Relaxed structures: NbS2

In NbS2, one Nb atom in 8 was replaced by Ge or Y. All runs used one cell of 24 atoms, in which the atoms and the lattice relaxed.

Ge substituting for Nb in NbS2 (P63/mmc), 1 in 8, relaxed in r2SCAN+D3(BJ):
{"group": "P-6m2", "cell": {"a": 6.715, "c": 11.98}, "sites": [["Ge", "1a", 0, 0, 0], ["Nb", "1b", 0, 0, 0.5], ["Nb", "3j", 0.0115, 0.5057, 0], ["Nb", "3k", 0.5052, 0.0105, 0.5], ["S", "2h", "1/3", "2/3", 0.3742], ["S", "2i", "2/3", "1/3", 0.1265], ["S", "6n", 0.1697, 0.3393, 0.1302], ["S", "6n", 0.3307, 0.1653, 0.3701]]}

Ge substituting for Nb in NbS2 (P63/mmc), 1 in 8, relaxed in rVV10:
{"group": "P-6m2", "cell": {"a": 6.831, "c": 11.916}, "sites": [["Ge", "1a", 0, 0, 0], ["Nb", "1b", 0, 0, 0.5], ["Nb", "3j", 0.0113, 0.5057, 0], ["Nb", "3k", 0.5, 0.0001, 0.5], ["S", "2h", "1/3", "2/3", 0.3692], ["S", "2i", "2/3", "1/3", 0.1283], ["S", "6n", 0.1731, 0.3462, 0.133], ["S", "6n", 0.3332, 0.1666, 0.3691]]}

Ge substituting for Nb in NbS2 (P63/mmc), 1 in 8, relaxed in HSE06+D3(BJ):
{"group": "P-6m2", "cell": {"a": 6.596, "c": 11.543}, "sites": [["Ge", "1a", 0, 0, 0], ["Nb", "1b", 0, 0, 0.5], ["Nb", "3j", 0.0135, 0.5067, 0], ["Nb", "3k", 0.506, 0.012, 0.5], ["S", "2h", "1/3", "2/3", 0.3701], ["S", "2i", "2/3", "1/3", 0.1307], ["S", "6n", 0.1683, 0.3367, 0.1352], ["S", "6n", 0.33, 0.165, 0.3653]]}

Y substituting for Nb in NbS2 (P63/mmc), 1 in 8, relaxed in r2SCAN+D3(BJ):
{"group": "P-6m2", "cell": {"a": 6.788, "c": 11.984}, "sites": [["Nb", "1b", 0, 0, 0.5], ["Nb", "3j", 0.0209, 0.5104, 0], ["Nb", "3k", 0.5055, 0.011, 0.5], ["S", "2h", "1/3", "2/3", 0.3757], ["S", "2i", "2/3", "1/3", 0.1239], ["S", "6n", 0.1771, 0.3542, 0.1347], ["S", "6n", 0.3307, 0.1654, 0.3709], ["Y", "1a", 0, 0, 0]]}

Y substituting for Nb in NbS2 (P63/mmc), 1 in 8, relaxed in rVV10:
{"group": "P-6m2", "cell": {"a": 6.873, "c": 11.963}, "sites": [["Nb", "1b", 0, 0, 0.5], ["Nb", "3j", 0.0197, 0.5099, 0], ["Nb", "3k", 0.5042, 0.0083, 0.5], ["S", "2h", "1/3", "2/3", 0.3734], ["S", "2i", "2/3", "1/3", 0.1258], ["S", "6n", 0.1769, 0.3538, 0.1365], ["S", "6n", 0.3316, 0.1658, 0.3692], ["Y", "1a", 0, 0, 0]]}

Y substituting for Nb in NbS2 (P63/mmc), 1 in 8, relaxed in HSE06+D3(BJ):
{"group": "P-6m2", "cell": {"a": 6.684, "c": 11.505}, "sites": [["Nb", "1b", 0, 0, 0.5], ["Nb", "3j", 0.0216, 0.5108, 0], ["Nb", "3k", 0.5066, 0.0132, 0.5], ["S", "2h", "1/3", "2/3", 0.3721], ["S", "2i", "2/3", "1/3", 0.1283], ["S", "6n", 0.1772, 0.3543, 0.14], ["S", "6n", 0.33, 0.165, 0.3657], ["Y", "1a", 0, 0, 0]]}
